Tetragonal Cd2AsCl from first principles

This crystal was built from Cd2AsBr (I-42d) by replacing Br by Cl.

We optimised the atoms and lattice with plane-wave HSE06 in our DFT code, keeping the symmetry. For comparison we relaxed it with r2SCAN (our DFT code) and the machine-learned potential PET-OMAD-S.

Computing times, on virtual CPUs of a shared AMD EPYC server
Method | k-points | One run
HSE06 (our DFT code) | 5×5×5 | 73 s on 4 CPUs
r2SCAN (our DFT code) | 5×5×5 | 84 s on 1 CPU
r2SCAN+D3(BJ) (VASP) | 5×5×5 | not given
r2SCAN-L (VASP) | 5×5×5 | not given
HISS (our DFT code) | 3×3×3 | 1.8 min on 1 CPU
PET-OMAD-S | n/a | under 1 s on 1 CPU
One run is the wall time to compute the 8-atom cell from scratch, at fixed geometry with those k-points, plus any analysis of its bands, orbitals and charges, which differs between methods. Semilocal runs correct the energies, forces and stresses of HISS (our DFT code) for a coarse k-mesh, and a single run's time leaves them out.

The crystal is tetragonal (I-42d). Its primitive cell in POSCAR format:
Cd2AsCl
1.0
-3.0449 3.0449 6.4655
3.0449 -3.0449 6.4655
3.0449 3.0449 -6.4655
As Cl Cd
2 2 4
Direct
0.75 0.25 0.5
0 0 0
0.25 0.75 0.5
0.5 0.5 0
0.666 0.625 0.541
0.375 0.916 0.041
0.084 0.125 0.459
0.875 0.334 0.959

Cd has 2 As at 2.56 and 2 Cl at 2.84 Å.

Band gap (eV): HSE06 gives 1.38, r2SCAN gives 0.97
Formation energy (eV/atom): HSE06 gives −0.554, r2SCAN gives −0.586, PET-OMAD-S gives −0.390
Volume per atom (Å³): HSE06 gives 29.97, r2SCAN gives 29.39, PET-OMAD-S gives 28.77
Bulk modulus (GPa): PET-OMAD-S gives 34
Harmonic-mean electron mass (m_e): r2SCAN gives 0.124
Shear modulus (GPa): PET-OMAD-S gives 9

In HSE06 the gap is indirect. Rev-vdW-DF2 in the program VASP disagrees on the band gap, giving 0.47 eV. PBEsol in our DFT code disagrees on the band gap, giving 0.52 eV.

At 0 K, HSE06 finds no imaginary vibration at the zone centre, though local-orbital PBEsol+D3 in the program SIESTA finds it unstable against strain.